Computed properties of VNiCl4I2 (C2/m)

VNiCl4I2 was built from VCl2I (Cmcm) by replacing 50% of the V by Cr in an ordered pattern, then replacing Cr by Ni.

r2SCAN+rVV10: meta-GGA DFT (our DFT code), gave the structure
rVV10: plane-wave DFT (our DFT code), relaxed for itself

Computing times, on virtual CPUs of a shared Intel Xeon server
Method | k-points | One run
r2SCAN+rVV10 (our DFT code) | 6×6×6 | 3.2 min on 4 CPUs
r2SCAN+rVV10 (VASP) | 6×6×6 | not given
rVV10 (our DFT code) | 6×6×6 | 3.4 min on 2 CPUs
r2SCAN+rVV10 (our DFT code, second run) | 6×6×6 | 2.3 min on 2 CPUs
HSE06 (our DFT code) | 6×6×6 | 2 min on 12 CPUs
PBEsol+DMFT (w2dynamics) | 6×6×6 | not given
One run is the wall time to compute the 8-atom cell from scratch, at fixed geometry with those k-points, plus any analysis of its bands, orbitals and charges, which differs between methods. DMFT's k-points and times are for primitive cells, which can have fewer atoms, and one run covers its bands and all the iterations of its loop.

r2SCAN+rVV10 tends to overstate a metal's moments. r2SCAN+rVV10 often misses the gap of magnetic compounds like this one. The formation energy's elemental references include the I2 molecule. The density of states is a broadened average over interpolated bands, and can be 20% or more from the value at the Fermi level itself. Bulk VNiCl4I2 was computed with parallel spins. At its relaxed geometry under rVV10, the lower of two antiparallel starts ends about 20 meV per magnetic atom higher, and no other order was tried.

Property | r2SCAN+rVV10 | rVV10
Formation energy (eV/atom) | −1.102 | −0.961
Spin moment per atom (μB) | 0.38 | 0.37
Volume per atom (Å³) | 26.69 | 26.65
Density of states at E_F (states/eV per atom) | 0.23 | 0.69
Highest phonon at Γ (cm⁻¹) | n/a | 320

It has no band gap in r2SCAN+rVV10, and the states at the Fermi level are mainly V d. In VASP, r2SCAN+rVV10 gives a density of states at E_F of 0.40 states/eV per atom. Local-orbital LDA in the program CP2K disagrees on the density of states at E_F, giving 1.44 states/eV per atom. Dynamical mean-field theory (PBEsol+DMFT in w2dynamics; U = 8.9 eV and J = 0.93 eV on Ni d; U = 5.8 eV and J = 0.64 eV on V d; a static U of 4 eV on Cl p and 3 eV on I p) describes the paramagnet at 600 K. Such results depend on U and J, and some true Mott insulators stay metals. The paramagnet is a metal whose carriers scatter strongly off the large moments of V, so no mass enhancement is given. It has unscreened d moments of up to 2.1 μB.

At 0 K, rVV10 finds no imaginary vibration at the zone centre.

data_VNiCl4I2
_symmetry_space_group_name_H-M 'C2/m'
_symmetry_Int_Tables_number 12
_cell_length_a 6.647
_cell_length_b 10.831
_cell_length_c 5.948
_cell_angle_alpha 90
_cell_angle_beta 94.09
_cell_angle_gamma 90
loop_
_atom_site_label
_atom_site_fract_x
_atom_site_fract_y
_atom_site_fract_z
Cl1 0.3721 0.3519 0.2383
Ni1 0 0 0
V1 0 0 0.5
I1 0.342 0 0.2762